Magnetic moments of Eu6Zn23Si (Fm-3m)

The starting structure is that of Er6Zn23Ge (Fm-3m), with Er replaced by Eu, and Ge replaced by Si.

VASP relaxed the atoms and the lattice in PBE+U, with PBE PAW potentials (Si, Zn, Eu), a 520 eV cutoff, Gaussian smearing of 0.1 eV, U = 6 eV on Eu f and 4×4×4 k-points along the computed cell's own vectors. The spins are collinear and spin–orbit coupling is left out, so no moment has an orbital part. An atom's moment is the part within a sphere round it, so the atoms' moments needn't add up to the cell's. In a test, a search of spin orders like the one below ended with antiparallel spins for three in four known antiferromagnets, and with parallel ones for seven in eight ferromagnets.

Computing times, on virtual CPUs of a shared server
Method | k-points | Work | Runs | Total CPU time
PBE+U (VASP) | 4×4×4 | 1 cell of 30 atoms, relaxed | 6 | 85 h
A total includes any relaxation, mostly from another method's geometry, and further runs for band edges, spin states, other properties or references, whose cells and meshes can differ.

The PBE+U formation energy is against the pure elements, each relaxed by the same method, and has no fitted corrections. In a test on known compounds, such values lay typically 0.05 eV per atom from measured enthalpies, and over 0.18 in one case of ten. It doesn't show whether the crystal is stable against other compounds.

The crystal is cubic (Fm-3m). Its 30-atom cell in POSCAR format:
Eu6Zn23Si
1.0
0 6.6447 6.6447
6.6447 0 6.6447
6.6447 6.6447 0
Si Zn Eu
1 23 6
Direct
0.5 0.5 0.5
0.8742 0.8742 0.3775
0.8742 0.3775 0.8742
0.3775 0.8742 0.8742
0.8742 0.8742 0.8742
0.1258 0.1258 0.6225
0.1258 0.6225 0.1258
0.6225 0.1258 0.1258
0.1258 0.1258 0.1258
0 0 0.5
0.5 0 0.5
0 0.5 0.5
0.5 0.5 0
0 0.5 0
0.5 0 0
0 0 0
0.675 0.675 0.9751
0.675 0.9751 0.675
0.9751 0.675 0.675
0.675 0.675 0.675
0.325 0.325 0.0249
0.325 0.0249 0.325
0.0249 0.325 0.325
0.325 0.325 0.325
0.7208 0.7208 0.2792
0.2792 0.7208 0.2792
0.7208 0.2792 0.2792
0.2792 0.2792 0.7208
0.7208 0.2792 0.7208
0.2792 0.7208 0.7208

Spin moments in μB, in the same order of atoms:
PBE+U: 0.00 0.00 0.00 0.00 0.00 0.00 0.00 0.00 0.00 −0.01 0.00 0.01 −0.01 0.00 0.01 0.00 0.00 0.00 0.00 0.00 0.00 0.00 0.00 0.00 6.73 6.71 −6.73 6.73 −6.71 −6.73

Net spin moment of the 30-atom cell: PBE+U gives 0.00 μB
Formation energy: PBE+U gives −0.182 eV/atom
Volume: PBE+U gives 19.56 Å³ per atom

In PBE+U the state given has antiparallel spins that cancel, and no gap or one of under 0.1 eV. Its spins started with sizes of 7 μB on Eu. The crystal was first relaxed from a start with parallel spins, and two other patterns of signs were then tried at that geometry. The lower lay 3 meV per atom of Eu below the first state, so it was relaxed in its turn and is the one given. The first had parallel spins, with a net moment of 43.98 μB for this cell. So small a difference leaves the true order open. The relaxation kept the symmetry of the atoms and their starting spins. Any distortions of under 0.02 Å were then averaged out.